Relaxed structures: Ta2Nb3V2N7

The amount of Cl in Ta2Nb3V2N7 was varied, by putting it in place of one N atom (site 4 of 7) in cells of 42 and 14 atoms. In each cell the atoms and the lattice relaxed.

Ta2Nb3V2N7 (P3m1), relaxed in MS-PBEl (VASP):
{"group": "P3m1", "cell": {"a": 2.899, "c": 19.691}, "sites": [["N", "1c", "2/3", "1/3", 0.1432], ["N", "1c", "2/3", "1/3", 0.2897], ["N", "1c", "2/3", "1/3", 0.4363], ["N", "1c", "2/3", "1/3", 0.569], ["N", "1c", "2/3", "1/3", 0.7167], ["N", "1c", "2/3", "1/3", 0.8489], ["N", "1c", "2/3", "1/3", 0.996], ["Nb", "1a", 0, 0, 0.0692], ["Nb", "1a", 0, 0, 0.6429], ["Nb", "1a", 0, 0, 0.9223], ["Ta", "1a", 0, 0, 0.2162], ["Ta", "1a", 0, 0, 0.3635], ["V", "1a", 0, 0, 0.503], ["V", "1a", 0, 0, 0.7829]]}

Cl substituting for N (site 4 of 7) in Ta2Nb3V2N7 (P3m1), 4.76% Cl, spin-polarized, relaxed in r2SCAN (VASP):
{"group": "P31m", "cell": {"a": 5.059, "c": 19.831}, "sites": [["Cl", "1a", 0, 0, 0.4409], ["N", "1a", 0, 0, 0.1417], ["N", "1a", 0, 0, 0.2876], ["N", "1a", 0, 0, 0.5743], ["N", "1a", 0, 0, 0.718], ["N", "1a", 0, 0, 0.8494], ["N", "1a", 0, 0, 0.9954], ["N", "2b", "1/3", "2/3", 0.1417], ["N", "2b", "1/3", "2/3", 0.2864], ["N", "2b", "1/3", "2/3", 0.4344], ["N", "2b", "1/3", "2/3", 0.5721], ["N", "2b", "1/3", "2/3", 0.7185], ["N", "2b", "1/3", "2/3", 0.8495], ["N", "2b", "1/3", "2/3", 0.9954], ["Nb", "3c", 0, 0.332, 0.6456], ["Nb", "3c", 0, 0.3333, 0.9217], ["Nb", "3c", 0, 0.3334, 0.0675], ["Ta", "3c", 0, 0.3325, 0.2134], ["Ta", "3c", 0, 0.3472, 0.3594], ["V", "3c", 0, 0.3338, 0.7838], ["V", "3c", 0, 0.3659, 0.5075]]}

Cl substituting for N (site 4 of 7) in Ta2Nb3V2N7 (P3m1), 4.76% Cl, spin-polarized, relaxed in PBEsol (VASP):
{"group": "P31m", "cell": {"a": 5.027, "c": 19.695}, "sites": [["Cl", "1a", 0, 0, 0.5588], ["N", "1a", 0, 0, 0.0048], ["N", "1a", 0, 0, 0.1509], ["N", "1a", 0, 0, 0.282], ["N", "1a", 0, 0, 0.4262], ["N", "1a", 0, 0, 0.7121], ["N", "1a", 0, 0, 0.8586], ["N", "2b", "1/3", "2/3", 0.0048], ["N", "2b", "1/3", "2/3", 0.1508], ["N", "2b", "1/3", "2/3", 0.2816], ["N", "2b", "1/3", "2/3", 0.4277], ["N", "2b", "1/3", "2/3", 0.5648], ["N", "2b", "1/3", "2/3", 0.7136], ["N", "2b", "1/3", "2/3", 0.8585], ["Nb", "3c", 0, 0.6666, 0.9326], ["Nb", "3c", 0, 0.6667, 0.0784], ["Nb", "3c", 0, 0.6677, 0.3545], ["Ta", "3c", 0, 0.6533, 0.6402], ["Ta", "3c", 0, 0.6675, 0.7866], ["V", "3c", 0, 0.6365, 0.4925], ["V", "3c", 0, 0.6663, 0.2163]]}

Cl substituting for N (site 4 of 7) in Ta2Nb3V2N7 (P3m1), 4.76% Cl, spin-polarized, relaxed in MS-PBEl (VASP) (doubtful):
{"group": "P31m", "cell": {"a": 5.058, "c": 19.831}, "sites": [["Cl", "1a", 0, 0, 0.5588], ["N", "1a", 0, 0, 0.0045], ["N", "1a", 0, 0, 0.1502], ["N", "1a", 0, 0, 0.2821], ["N", "1a", 0, 0, 0.4256], ["N", "1a", 0, 0, 0.7124], ["N", "1a", 0, 0, 0.8583], ["N", "2b", "1/3", "2/3", 0.0045], ["N", "2b", "1/3", "2/3", 0.1501], ["N", "2b", "1/3", "2/3", 0.2818], ["N", "2b", "1/3", "2/3", 0.4273], ["N", "2b", "1/3", "2/3", 0.5662], ["N", "2b", "1/3", "2/3", 0.7139], ["N", "2b", "1/3", "2/3", 0.8582], ["Nb", "3c", 0, 0.6667, 0.9324], ["Nb", "3c", 0, 0.6667, 0.078], ["Nb", "3c", 0, 0.6682, 0.3545], ["Ta", "3c", 0, 0.6526, 0.6408], ["Ta", "3c", 0, 0.6675, 0.7867], ["V", "3c", 0, 0.63, 0.4927], ["V", "3c", 0, 0.6663, 0.2162]]}

Cl substituting for N (site 4 of 7) in Ta2Nb3V2N7 (P3m1), 14.3% Cl, spin-polarized, relaxed in r2SCAN (VASP):
14
Lattice="2.9152 0 0 -1.4576 2.5247 0 0 0 22.4609" pbc="T T T"
Nb 0 0 1.08
N 1.458 0.842 2.538
Ta 0 0 3.978
N 1.458 0.842 5.405
Ta 0 0 6.874
Cl 1.458 0.842 10.799
V 0 0 12.442
N 1.458 0.842 13.702
Nb 0 0 15.169
N 1.458 0.842 16.607
V 0 0 17.91
N 1.458 0.842 19.204
Nb 0 0 20.649
N 1.458 0.842 22.099

Cl substituting for N (site 4 of 7) in Ta2Nb3V2N7 (P3m1), 14.3% Cl, spin-polarized, relaxed in PBEsol (VASP):
14
Lattice="2.8958 0 0 -1.4479 2.5078 0 0 0 22.0294" pbc="T T T"
Nb 0 0 1.101
N 1.448 0.836 2.55
Ta 0 0 3.982
N 1.448 0.836 5.407
Ta 0 0 6.861
Cl 1.448 0.836 10.485
V 0 0 12.104
N 1.448 0.836 13.36
Nb 0 0 14.814
N 1.448 0.836 16.244
V 0 0 17.536
N 1.448 0.836 18.822
Nb 0 0 20.257
N 1.448 0.836 21.699
